Relaxed structures: Ga2AlAs3

Films of Ga2AlAs3 with (010) faces were cut to different thicknesses. Each has the bulk's composition, and bare surfaces. Indices refer to the conventional cell of the ordered crystal (Cc). On the hexagonal axes of the simpler crystal in which Al and Ga aren't told apart, (010) is of the type {10-10}. The in-plane lattice was held at the bulk's, and all atoms relaxed.

Ga2AlAs3 (Cc), relaxed in HSE06:
{"group": "Cc", "cell": {"a": 12.021, "b": 6.942, "c": 7.72, "beta": 121.27}, "sites": [["Al", "4a", 0.2501, 0.0832, 0.9997], ["As", "4a", 0.0415, 0.0832, 0.3744], ["As", "4a", 0.2081, 0.4164, 0.8743], ["As", "4a", 0.3744, 0.0834, 0.3735], ["Ga", "4a", 0.0833, 0.4169, 0.5], ["Ga", "4a", 0.4166, 0.4165, 0.5001]]}

The (010) surface of Ga2AlAs3 (Cc), 3.5 Å film, relaxed in HSE06:
12
Lattice="10.3807 0.0031 0 -1.1029 7.6413 0 0 0 14.1611" pbc="T T F"
As 8.993 0.109 6.219
As 1.7 2.664 6.19
As 4.795 5.21 6.22
Ga 0.866 0.531 6.96
Ga 3.949 3.077 6.963
Al 7.048 5.626 6.978
Al 7.599 1.805 7.183
Ga 0.315 4.352 7.202
Ga 3.397 6.898 7.198
As 5.346 1.389 7.942
As 8.442 3.93 7.942
As 1.148 6.484 7.971

The (010) surface of Ga2AlAs3 (Cc), 3.5 Å film, relaxed in PBEsol:
12
Lattice="10.3462 -0.0002 0 -1.1017 7.6166 0 0 0 14.1611" pbc="T T F"
As 8.969 0.104 6.187
As 1.692 2.656 6.182
As 4.774 5.19 6.206
Ga 0.862 0.53 6.958
Ga 3.932 3.067 6.969
Al 7.025 5.606 6.986
Al 7.576 1.797 7.175
Ga 0.311 4.339 7.203
Ga 3.381 6.875 7.192
As 5.325 1.381 7.955
As 8.418 3.912 7.974
As 1.141 6.464 7.98

The (010) surface of Ga2AlAs3 (Cc), 3.5 Å film, relaxed in r2SCAN:
12
Lattice="10.3601 -0.003 0 -1.1052 7.6285 0 0 0 14.1611" pbc="T T F"
As 8.98 0.102 6.231
As 1.695 2.658 6.21
As 4.781 5.195 6.245
Ga 0.864 0.532 6.964
Ga 3.934 3.071 6.973
Al 7.032 5.613 6.987
Al 7.585 1.799 7.174
Ga 0.311 4.346 7.197
Ga 3.381 6.886 7.188
As 5.334 1.381 7.916
As 8.428 3.916 7.931
As 1.142 6.472 7.951

The (010) surface of Ga2AlAs3 (Cc), 6.9 Å film, relaxed in HSE06:
24
Lattice="10.3807 0.0031 0 -1.1029 7.6413 0 0 0 17.6199" pbc="T T F"
As 1.804 2.531 6.233
As 4.902 5.083 6.229
As 7.993 7.627 6.221
Ga 0.39 4.253 7.045
Ga 3.49 6.798 7.039
Al 7.687 1.695 7.056
Ga 0.649 0.777 7.524
Ga 3.751 3.327 7.52
Al 6.849 5.877 7.521
As 5.362 1.372 7.672
As 8.448 3.916 7.675
As 1.171 6.462 7.696
As 0.172 1.37 9.948
As 3.257 3.915 9.945
As 6.361 6.464 9.924
Ga 5.839 0.778 10.096
Ga 8.941 3.328 10.1
Al 1.659 5.875 10.099
Al 2.497 1.693 10.564
Ga 5.581 4.255 10.575
Ga 8.68 6.799 10.58
As 6.995 2.533 11.386
As -0.288 5.081 11.391
As 2.802 7.625 11.399

The (010) surface of Ga2AlAs3 (Cc), 6.9 Å film, relaxed in PBEsol:
24
Lattice="10.3462 -0.0002 0 -1.1017 7.6166 0 0 0 17.6199" pbc="T T F"
As 1.804 2.514 6.247
As 4.886 5.053 6.232
As 7.979 7.589 6.214
Al 7.674 1.671 7.088
Ga 0.396 4.233 7.072
Ga 3.482 6.764 7.062
Ga 0.635 0.783 7.548
Ga 3.729 3.324 7.546
Al 6.816 5.869 7.54
As 5.333 1.372 7.669
As 8.414 3.911 7.671
As 1.157 6.453 7.686
As 3.241 3.911 9.949
As 6.33 6.453 9.934
As 0.159 1.372 9.951
Ga 5.808 0.783 10.072
Ga 8.902 3.324 10.074
Al 1.643 5.869 10.079
Al 2.501 1.671 10.532
Ga 5.569 4.232 10.548
Ga 8.655 6.764 10.558
As 6.977 2.514 11.373
As -0.287 5.054 11.388
As 2.806 7.589 11.406

The (010) surface of Ga2AlAs3 (Cc), 6.9 Å film, relaxed in r2SCAN:
24
Lattice="10.3601 -0.003 0 -1.1052 7.6285 0 0 0 17.6199" pbc="T T F"
As 4.884 5.072 6.247
As 7.977 7.609 6.235
As 1.798 2.526 6.255
Al 7.669 1.692 7.042
Ga 0.386 4.248 7.045
Ga 3.473 6.787 7.037
Ga 0.65 0.771 7.536
Ga 3.744 3.313 7.53
Al 6.837 5.859 7.528
As 5.349 1.366 7.662
As 8.431 3.904 7.668
As 1.164 6.45 7.69
As 6.344 6.449 9.93
As 0.169 1.368 9.958
As 3.251 3.906 9.952
Ga 5.83 0.769 10.084
Ga 8.924 3.312 10.09
Al 1.657 5.86 10.092
Al 2.488 1.694 10.578
Ga 5.566 4.247 10.575
Ga 8.653 6.785 10.583
As 6.978 2.525 11.365
As -0.296 5.074 11.373
As 2.797 7.611 11.385

The (010) surface of Ga2AlAs3 (Cc), 10.4 Å film, relaxed in HSE06:
36
Lattice="10.3807 0.0031 0 -1.1029 7.6413 0 0 0 21.0787" pbc="T T F"
As 1.833 2.5 6.234
As 4.929 5.049 6.236
As 8.015 7.595 6.225
Al 7.709 1.664 7.034
Ga 0.419 4.222 7.02
Ga 3.517 6.766 7.021
Ga 0.661 0.762 7.536
Ga 3.765 3.308 7.541
Al 6.867 5.855 7.538
As 8.466 3.896 7.649
As 5.377 1.354 7.652
As 1.183 6.447 7.655
As 0.21 1.325 9.921
As 3.293 3.877 9.919
As 6.393 6.418 9.913
Ga 5.919 0.689 10.012
Ga 9.012 3.236 10.012
Al 1.725 5.792 10.002
Al 2.277 1.971 11.077
Ga 5.368 4.51 11.067
Ga 8.461 7.057 11.066
As 3.845 0.056 11.159
As 6.945 2.597 11.166
As -0.341 5.146 11.157
As 9.017 0.075 13.43
As 1.734 2.626 13.424
As 4.826 5.174 13.427
Al 7.419 2.034 13.541
Ga 0.109 4.582 13.543
Ga 3.214 7.129 13.538
Al 7.157 5.485 14.045
Ga 0.97 0.401 14.059
Ga 4.069 2.946 14.058
As 5.481 1.229 14.842
As 1.281 6.321 14.845
As 8.566 3.774 14.854

The (010) surface of Ga2AlAs3 (Cc), 10.4 Å film, relaxed in PBEsol:
36
Lattice="10.3462 -0.0002 0 -1.1017 7.6166 0 0 0 21.0787" pbc="T T F"
As 1.832 2.483 6.249
As 4.913 5.021 6.244
As 8.001 7.557 6.22
Al 7.695 1.641 7.072
Ga 0.425 4.2 7.055
Ga 3.51 6.733 7.054
Ga 0.651 0.764 7.555
Ga 3.748 3.299 7.561
Al 6.838 5.843 7.554
As 5.351 1.352 7.66
As 8.435 3.888 7.657
As 1.17 6.434 7.653
As 0.203 1.321 9.925
As 3.281 3.867 9.921
As 6.366 6.402 9.921
Ga 5.896 0.691 10.008
Ga 8.978 3.225 10.006
Al 1.714 5.777 9.993
Al 2.265 1.969 11.085
Ga 5.345 4.499 11.07
Ga 8.427 7.033 11.073
As 3.832 0.059 11.157
As 6.917 2.594 11.157
As -0.348 5.129 11.154
As 8.986 0.079 13.422
As 1.721 2.626 13.426
As 4.8 5.16 13.418
Al 7.389 2.035 13.525
Ga 0.1 4.572 13.524
Ga 3.197 7.108 13.518
Ga 0.976 0.391 14.024
Ga 4.061 2.924 14.024
Al 7.145 5.449 14.007
As 5.464 1.213 14.835
As 1.281 6.292 14.83
As 8.552 3.749 14.859

The (010) surface of Ga2AlAs3 (Cc), 10.4 Å film, relaxed in r2SCAN:
36
Lattice="10.3601 -0.003 0 -1.1052 7.6285 0 0 0 21.0787" pbc="T T F"
As 7.997 7.578 6.24
As 1.826 2.496 6.257
As 4.911 5.04 6.258
Al 7.689 1.661 7.027
Ga 0.415 4.217 7.025
Ga 3.502 6.755 7.025
Ga 0.66 0.757 7.548
Al 6.856 5.837 7.547
Ga 3.758 3.296 7.555
As 8.449 3.884 7.65
As 5.364 1.348 7.651
As 1.175 6.436 7.652
As 0.207 1.322 9.928
As 3.286 3.868 9.926
As 6.376 6.403 9.919
Ga 5.909 0.683 10.009
Ga 8.993 3.223 10.01
Al 1.721 5.779 9.997
Al 2.273 1.965 11.081
Ga 5.356 4.498 11.07
Ga 8.44 7.037 11.069
As 3.839 0.054 11.153
As 6.929 2.589 11.16
As -0.345 5.136 11.151
As 9.002 0.07 13.429
As 1.728 2.622 13.427
As 4.811 5.162 13.428
Al 7.408 2.023 13.532
Ga 0.107 4.571 13.53
Ga 3.206 7.11 13.524
Ga 0.968 0.402 14.053
Ga 4.054 2.941 14.054
Al 7.137 5.476 14.052
As 5.463 1.226 14.821
As 8.55 3.764 14.839
As 1.274 6.311 14.821
